Ti2NbN3 (Pmmm)

The starting structure is that of TiN (Fm-3m), with 1/3 of the Ti replaced by Nb in one ordered arrangement.

We optimised the atoms and lattice with plane-wave r2SCAN in VASP, keeping the symmetry. For comparison we relaxed it with the machine-learned potential PET-OMat-S.

Computing times, on virtual CPUs of a shared Intel Xeon server
Method | k-points | One run
r2SCAN (VASP) | 11×8×4 | not given
r2SCAN (GPAW) | 11×8×4 | 11 min on 8 CPUs
rSCAN (Quantum ESPRESSO) | 11×8×4 | not given
PET-OMat-S | n/a | under 1 s on 1 CPU
One run is the wall time to compute the 12-atom cell from scratch, at fixed geometry with those k-points, plus any analysis of its bands, orbitals and charges, which differs between methods.

The density of states is a broadened average over interpolated bands, and can be 20% or more from the value at the Fermi level itself. The k-mesh alone can make changes of about 3% in the density of states, so its trend here is hardly resolved.

Property | Method and value
Formation energy (eV/atom) | r2SCAN gives −1.704, PET-OMat-S gives −1.486
Bulk modulus (GPa) | PET-OMat-S gives 274
Density of states within 0.4 eV of E_F (states/eV per atom) | r2SCAN gives 0.43

At 0 K, PBEsol in the program VASP finds no imaginary vibration at the zone centre, though PET-OMat-S finds it unstable, with imaginary vibration in a supercell of 48 atoms (down to 137i cm⁻¹).

data_Ti2NbN3
_symmetry_space_group_name_H-M 'Pmmm'
_symmetry_Int_Tables_number 47
_cell_length_a 3.037
_cell_length_b 4.308
_cell_length_c 9.137
_cell_angle_alpha 90
_cell_angle_beta 90
_cell_angle_gamma 90
loop_
_atom_site_label
_atom_site_fract_x
_atom_site_fract_y
_atom_site_fract_z
N1 0 0.5 0.3333
N2 0.5 0 0.1585
N3 0 0.5 0
N4 0.5 0 0.5
Ti1 0.5 0.5 0.1659
Ti2 0 0 0
Ti3 0.5 0.5 0.5
Nb1 0 0 0.3293